Relaxed structures: Sn2Si3C4Ge

One point defect at a time was put into Sn2Si3C4Ge: Ge-on-Si antisite (next to 2 C); C-on-Si antisite (next to 4 C). The perfect cell has 30 atoms. Its lattice was held, and the atoms relaxed.

Sn2Si3C4Ge (Cm), relaxed in PBE (VASP):
{"group": "Cm", "cell": {"a": 11.378, "b": 3.386, "c": 8.609, "beta": 119.06}, "sites": [["C", "2a", 0.0854, 0.5, 0.3832], ["C", "2a", 0.1779, 0, 0.7853], ["C", "2a", 0.3101, 0.5, 0.2417], ["C", "2a", 0.4128, 0, 0.5832], ["Ge", "2a", 0.0093, 0, 0.9921], ["Si", "2a", 0.1263, 0.5, 0.1939], ["Si", "2a", 0.4052, 0, 0.3548], ["Si", "2a", 0.4947, 0.5, 0.7079], ["Sn", "2a", 0.2027, 0, 0.5484], ["Sn", "2a", 0.2755, 0.5, 0.9595]]}

A neutral Ge-on-Si antisite (next to 2 C) in Sn2Si3C4Ge (Cm), 30-atom cell, relaxed in PBE (VASP):
30
Lattice="5.6887 -5.0791 -0.0167 5.6887 5.0791 -0.0167 -4.1588 0 7.5375" pbc="T T T"
Ge 5.533 -1.693 0.046
Ge 5.572 -5.014 0.077
Ge 5.572 1.628 0.077
Sn 8.052 -1.693 0.29
Sn 2.405 -0.001 0.295
Sn 8.094 1.694 0.278
C 2.768 -1.693 1.61
C 8.469 0.002 1.584
C 2.78 1.692 1.601
Si 4.528 -1.693 2.191
Si -1.154 0.003 2.212
Si 4.535 1.69 2.196
C 4.943 -3.38 3.131
C 4.943 -0.006 3.131
C 4.963 3.386 3.115
Sn 1.505 -1.693 3.392
Sn 7.193 0.003 3.363
Sn 1.504 1.69 3.379
C 2.142 -3.391 4.631
C 2.142 0.005 4.631
C 2.195 3.386 4.565
Si 4.068 -3.383 4.847
Si 4.068 -0.003 4.847
Si 4.098 3.386 4.829
C 4.621 -1.693 5.704
C -0.994 0.001 5.704
C 4.694 1.692 5.688
Si 0.894 -3.383 6.055
Si 0.894 -0.003 6.055
Ge 0.92 3.386 6.096

A neutral C-on-Si antisite (next to 4 C) in Sn2Si3C4Ge (Cm), 30-atom cell, relaxed in PBE (VASP):
30
Lattice="5.6887 -5.0791 -0.0167 5.6887 5.0791 -0.0167 -4.1588 0 7.5375" pbc="T T T"
Ge 11.28 0 0.05
Ge 5.505 -1.724 0.053
Ge 5.505 1.724 0.053
Sn 8.053 -1.675 0.232
Sn 8.053 1.675 0.232
Sn 2.444 0 0.294
C 2.775 -1.72 1.594
C 8.422 0 1.588
C 2.775 1.72 1.594
Si 4.513 -1.69 2.246
Si -1.18 0 2.208
Si 4.513 1.69 2.246
C 4.959 -3.4 3.129
C 4.959 3.4 3.129
C 4.804 0 3.328
Sn 1.548 -1.675 3.414
Sn 7.143 0 3.389
Sn 1.548 1.675 3.414
C 2.148 -3.395 4.648
C 2.403 0 4.649
C 2.148 3.395 4.648
Si 4.083 -3.347 4.832
C 4.084 0 4.794
Si 4.083 3.347 4.832
C 4.637 -1.479 5.585
C 4.637 1.479 5.585
C -0.914 0 5.704
Si 0.843 -3.456 6.035
Si 0.843 3.456 6.035
Si 1.026 0 6.061
